Relaxed structures: NiSi

One point defect at a time was put into NiSi: Si vacancy; C interstitial. The perfect cell has 32 atoms. Its lattice was held, and the atoms relaxed.

A neutral Si vacancy in NiSi (Pmmn), 32-atom cell, relaxed in PBEsol (VASP):
{"group": "Fmm2", "cell": {"a": 11.86, "b": 13.053, "c": 9.354}, "sites": [["Ni", "4a", 0, 0, 0.3297], ["Ni", "4a", 0, 0, 0.8155], ["Ni", "8b", 0.25, 0.25, 0.3323], ["Ni", "8c", 0, 0.2468, 0.3281], ["Ni", "8d", 0.2499, 0, 0.8274], ["Ni", "16e", 0.1256, 0.1263, 0.6706], ["Ni", "16e", 0.1272, 0.127, 0.1723], ["Si", "4a", 0, 0, 0.5748], ["Si", "8b", 0.25, 0.25, 0.0794], ["Si", "8c", 0, 0.2461, 0.0798], ["Si", "8d", 0.2423, 0, 0.0797], ["Si", "16e", 0.1163, 0.119, 0.9237], ["Si", "16e", 0.1262, 0.124, 0.4203]]}

A neutral C interstitial in NiSi (Pmmn), 32-atom cell, relaxed in PBEsol (VASP):
33
Lattice="-5.9302 0 -4.6772 5.9302 0 -4.6772 0 -6.5263 4.6772" pbc="T T T"
Si 0.005 -0.207 -8.623
Ni 0.005 -3.089 -6.316
Ni 0.005 -0.086 -6.294
Si -1.575 -1.611 -5.433
Si 1.586 -1.611 -5.433
C 0.005 -4.295 -4.623
Si -2.977 -3.385 -3.95
Si 2.988 -3.385 -3.95
Si 0.005 -0.038 -3.949
Si 0.005 -2.74 -3.751
Ni -1.33 -4.893 -3.093
Ni 1.341 -4.893 -3.093
Ni -4.331 -1.673 -3.092
Ni 4.342 -1.673 -3.092
Ni -1.711 -1.593 -3.071
Ni 1.722 -1.593 -3.071
Ni 0.005 -0.215 -1.653
Ni -2.908 -6.469 -1.641
Ni 2.919 -6.469 -1.641
Ni -2.986 -3.375 -1.607
Ni 2.997 -3.375 -1.607
Ni 0.005 -3.161 -1.554
Si -4.446 -5.002 -0.817
Si 4.457 -5.002 -0.817
Si -1.398 -4.897 -0.762
Si 1.409 -4.897 -0.762
Si -1.58 -1.66 -0.739
Si 1.591 -1.66 -0.739
Si -3.011 -6.418 0.707
Si 3.022 -6.418 0.707
Si 0.005 -3.206 0.758
Ni -1.381 -4.923 1.586
Ni 1.392 -4.923 1.586
